Crystal record: Nb5Cu3 (P4/mmm)

This crystal was built from Zr5Cu3 (P4/mmm) by replacing Zr by Nb.

The geometry is from r2SCAN (VASP, 500 eV cutoff) under symmetry constraints. Values from PBEsol (VASP), the machine-learned potential PET-OMAD-S and BEEF-vdW (VASP) follow a separate relaxation.

Computing times, on virtual CPUs of a shared Intel Xeon server
Method | k-points | One run
r2SCAN (VASP) | 13×13×3 | 5.1 min on 4 CPUs
PBEsol (VASP) | 13×13×3 | 4.1 min on 1 CPU
BEEF-vdW (VASP) | 13×13×3 | 4.2 min on 2 CPUs
PET-OMAD-S | n/a | under 1 s on 1 CPU
One run is the wall time to compute the 8-atom cell from scratch, at fixed geometry with those k-points, plus any analysis of its bands, orbitals and charges, which differs between methods.

The cell's proportions changed by 34% as it relaxed. BEEF-vdW is a GGA with nonlocal correlation for dispersion forces, fitted with surface chemistry in mind. The density of states is a broadened average over interpolated bands, and can be 20% or more from the value at the Fermi level itself.

The crystal is tetragonal (P4/mmm). Its primitive cell in JSON:
{"lattice_angstrom": [[-2.7415, 0.0, 0.0], [0.0, -2.7415, 0.0], [0.0, 0.0, 16.6567]], "species": ["Cu", "Cu", "Cu", "Nb", "Nb", "Nb", "Nb", "Nb"], "fractional": [[0.0, 0.0, 0.5], [0.5, 0.5, 0.118], [0.5, 0.5, 0.882], [0.0, 0.0, 0.0], [0.0, 0.0, 0.2373], [0.0, 0.0, 0.7627], [0.5, 0.5, 0.3803], [0.5, 0.5, 0.6197]]}

At 0 K, PET-OMAD-S finds no imaginary vibration at the zone centre. In r2SCAN it is unstable against its elements.

Property | Method and value
Formation energy (eV/atom) | r2SCAN gives 0.059, PBEsol gives 0.059, PET-OMAD-S gives 0.069, BEEF-vdW gives 0.072
Volume per atom (Å³) | r2SCAN gives 15.65, PBEsol gives 15.29, PET-OMAD-S gives 15.31, BEEF-vdW gives 16.07
Bulk modulus (GPa) | PET-OMAD-S gives 165
Density of states at E_F (states/eV per atom) | r2SCAN gives 0.81, PBEsol gives 0.86, BEEF-vdW gives 0.89

It has no band gap in r2SCAN, and the states at the Fermi level are mainly Nb d.